Relaxed structures: TaSi3C4

Films of TaSi3C4 with (11-20) faces were cut to different thicknesses. Each has the bulk's composition, and bare surfaces. Indices refer to the conventional cell of the ordered crystal (P3m1). The in-plane lattice was held at the bulk's, and all atoms relaxed.

TaSi3C4 (P3m1), relaxed in PBEsol (GPAW):
{"group": "P3m1", "cell": {"a": 3.135, "c": 10.601}, "sites": [["C", "1a", 0, 0, 0.5218], ["C", "1a", 0, 0, 0.9946], ["C", "1b", "1/3", "2/3", 0.2314], ["C", "1c", "2/3", "1/3", 0.7571], ["Si", "1a", 0, 0, 0.1755], ["Si", "1a", 0, 0, 0.7006], ["Si", "1c", "2/3", "1/3", 0.9376], ["Ta", "1b", "1/3", "2/3", 0.4335]]}

The (11-20) surface of TaSi3C4 (P3m1), 4.7 Å film, relaxed in PBEsol (GPAW):
24
Lattice="10.6011 0 0 0 5.4297 0 0 0 16.1326" pbc="T T F"
C 5.014 2.319 6.361
Ta 5.978 0.617 6.531
C 0.019 2.847 6.49
C 2.591 4.556 6.549
C 7.849 1.295 6.664
Si 8.845 2.814 6.721
Si 0.814 4.434 6.744
Si 3.361 2.928 6.76
Si 3.23 0.023 8.066
C 10.596 0.173 8.066
Si 8.652 0.268 8.066
C 2.559 1.821 8.066
Si 0.659 1.951 8.066
Ta 6.076 3.019 8.066
C 8.071 3.919 8.066
C 5.111 4.934 8.066
Si 8.845 2.814 9.411
Si 3.361 2.928 9.373
Si 0.814 4.434 9.388
C 7.849 1.295 9.469
Ta 5.978 0.617 9.602
C 0.019 2.847 9.643
C 2.591 4.556 9.583
C 5.014 2.319 9.772

The (11-20) surface of TaSi3C4 (P3m1), 6.3 Å film, relaxed in PBEsol (GPAW):
32
Lattice="10.6011 0 0 0 5.4297 0 0 0 17.6989" pbc="T T F"
C 5.111 2.668 6.344
Ta 5.964 0.894 6.499
C 10.599 2.766 6.509
C 7.96 1.031 6.639
C 2.516 4.521 6.61
Si 8.849 2.585 6.809
Si 3.383 2.951 6.773
Si 0.764 4.36 6.811
Si 3.181 0.046 8.035
Si 8.711 0.061 8.04
C 2.586 1.843 8.045
Si 0.682 1.85 7.982
C 5.047 5.235 7.973
C 0.024 0.071 8.072
Ta 5.992 3.412 8.09
C 8.097 3.712 8.051
Ta 5.992 0.697 9.609
C 8.097 0.998 9.648
C 0.024 2.786 9.627
C 5.047 2.52 9.726
Si 3.181 2.761 9.664
Si 8.711 2.775 9.659
Si 0.682 4.565 9.717
C 2.586 4.558 9.654
Si 3.383 0.236 10.926
Si 0.764 1.645 10.888
Si 8.849 5.3 10.89
C 2.516 1.806 11.089
C 7.96 3.746 11.059
C 10.599 0.051 11.19
Ta 5.964 3.609 11.199
C 5.111 5.383 11.355

The (11-20) surface of TaSi3C4 (P3m1), 7.8 Å film, relaxed in PBEsol (GPAW):
40
Lattice="10.6011 0 0 0 5.4297 0 0 0 19.2651" pbc="T T F"
C 5.106 2.678 6.308
Ta 5.962 0.892 6.462
C 0.005 2.748 6.513
C 7.943 1.032 6.64
C 2.522 4.514 6.605
Si 8.86 2.575 6.82
Si 3.372 2.937 6.773
Si 0.77 4.345 6.796
Si 3.184 0.027 8.047
Si 0.676 1.849 8.02
Ta 5.979 3.461 8.004
C 5.076 5.293 7.983
C 0.015 0.066 8.058
Si 8.704 0.06 8.063
C 2.583 1.823 8.06
C 8.102 3.703 8.082
Ta 6.011 0.787 9.633
C 8.137 0.949 9.633
C 5.047 2.6 9.633
C 0.072 2.739 9.633
Si 8.746 2.747 9.633
Si 3.175 2.757 9.633
Si 0.669 4.563 9.633
C 2.58 4.585 9.633
Si 3.184 0.027 11.218
C 0.015 0.066 11.207
Si 8.704 0.06 11.202
Si 0.676 1.849 11.245
C 2.583 1.823 11.205
C 8.102 3.703 11.183
Ta 5.979 3.461 11.261
C 5.076 5.293 11.282
Si 8.86 2.575 12.445
Si 3.372 2.937 12.493
Si 0.77 4.345 12.469
C 7.943 1.032 12.625
C 2.522 4.514 12.66
Ta 5.962 0.892 12.803
C 0.005 2.748 12.752
C 5.106 2.678 12.957
